Magnetic moments of Zr9Fe2P4 (P4/mbm)

The starting structure is that of Zr9Ni2P4 (P4/mbm), with Ni replaced by Fe.

VASP relaxed the atoms and the lattice in PBE, with PBE PAW potentials (P, Fe_pv, Zr_sv), a 520 eV cutoff, Gaussian smearing of 0.1 eV and 2×2×7 k-points along the computed cell's own vectors. The spins are collinear and spin–orbit coupling is left out, so no moment has an orbital part. An atom's moment is the part within a sphere round it, so the atoms' moments needn't add up to the cell's.

Computing times, on virtual CPUs of a shared server
Method | k-points | Work | Runs | Total CPU time
PBE (VASP) | 2×2×7 | 1 cell of 30 atoms, relaxed | 5 | 8.9 h
A total includes any relaxation, mostly from another method's geometry, and further runs for band edges, spin states, other properties or references, whose cells and meshes can differ.

The PBE formation energy is against the pure elements, each relaxed by the same method, and has no fitted corrections. In a test on known compounds, such values lay typically 0.05 eV per atom from measured enthalpies, and over 0.18 in one case of ten. It doesn't show whether the crystal is stable against other compounds.

The crystal is tetragonal, P4/mbm (No. 127), with a = 12.096 Å, c = 3.655 Å. These and the sites are of the conventional cell, and the computed one has 30 atoms.

Element | Site | Position | Spin moment in PBE (μB)
P | 8i | 0.2257, 0.0574, 0 | 0.00
Fe | 4g | 0.2478, 0.2522, 0 | 0.00
Zr | 2a | 0, 0, 0 | 0.00
Zr | 8j | 0.1056, 0.1803, 1/2 | 0.00
Zr | 4g | 0.0971, 0.4029, 0 | 0.00
Zr | 4h | 0.3772, 0.1228, 1/2 | 0.00

Property | Method and value
Net spin moment of the 30-atom cell | PBE gives 0.00 μB
Formation energy | PBE gives −0.940 eV/atom
Volume | PBE gives 17.83 Å³ per atom

In PBE the state given has no atom with a moment of 0.1 μB or more, and no gap or one of under 0.1 eV. Its spins started with sizes of 3 μB on Fe. The crystal was first relaxed from a start with parallel spins, and two other patterns of signs were then tried at that geometry. Both ended with much the same moments as the first. An order that wasn't tried may lie lower. The relaxation kept the symmetry of the atoms and their starting spins. Any distortions of under 0.02 Å were then averaged out.